Relaxed structures: BaPbHf2O6

Biaxial strain was applied to BaPbHf2O6 in the (001) plane. Positive strain is tensile. The atoms and the rest of the lattice relaxed, so that the only stress is the imposed one.

BaPbHf2O6 (P4/mmm), unstable to distortion according to a learned potential, relaxed in LDA (Quantum ESPRESSO):
{"group": "P4/mmm", "cell": {"a": 4.084, "c": 8.164}, "sites": [["Ba", "1a", 0, 0, 0], ["Hf", "2h", 0.5, 0.5, 0.2524], ["O", "1c", 0.5, 0.5, 0], ["O", "1d", 0.5, 0.5, 0.5], ["O", "4i", 0, 0.5, 0.2511], ["Pb", "1b", 0, 0, 0.5]]}

BaPbHf2O6 (P4/mmm), -1% biaxial strain in the (001) plane, relaxed in LDA (Quantum ESPRESSO):
{"group": "P4/mmm", "cell": {"a": 4.043, "c": 8.206}, "sites": [["Ba", "1a", 0, 0, 0], ["Hf", "2h", 0.5, 0.5, 0.2524], ["O", "1c", 0.5, 0.5, 0], ["O", "1d", 0.5, 0.5, 0.5], ["O", "4i", 0, 0.5, 0.251], ["Pb", "1b", 0, 0, 0.5]]}

BaPbHf2O6 (P4/mmm), -2% biaxial strain in the (001) plane, relaxed in LDA (Quantum ESPRESSO):
{"group": "P4/mmm", "cell": {"a": 4.003, "c": 8.251}, "sites": [["Ba", "1a", 0, 0, 0], ["Hf", "2h", 0.5, 0.5, 0.2524], ["O", "1c", 0.5, 0.5, 0], ["O", "1d", 0.5, 0.5, 0.5], ["O", "4i", 0, 0.5, 0.2508], ["Pb", "1b", 0, 0, 0.5]]}

BaPbHf2O6 (P4/mmm), -3% biaxial strain in the (001) plane, relaxed in LDA (Quantum ESPRESSO):
{"group": "P4/mmm", "cell": {"a": 3.962, "c": 8.298}, "sites": [["Ba", "1a", 0, 0, 0], ["Hf", "2h", 0.5, 0.5, 0.2524], ["O", "1c", 0.5, 0.5, 0], ["O", "1d", 0.5, 0.5, 0.5], ["O", "4i", 0, 0.5, 0.2505], ["Pb", "1b", 0, 0, 0.5]]}

BaPbHf2O6 (P4/mmm), -3% biaxial strain in the (001) plane, other dimensions held, relaxed in LDA (Quantum ESPRESSO):
{"group": "P4/mmm", "cell": {"a": 3.962, "c": 8.164}, "sites": [["Ba", "1a", 0, 0, 0], ["Hf", "2h", 0.5, 0.5, 0.2523], ["O", "1c", 0.5, 0.5, 0], ["O", "1d", 0.5, 0.5, 0.5], ["O", "4i", 0, 0.5, 0.2507], ["Pb", "1b", 0, 0, 0.5]]}
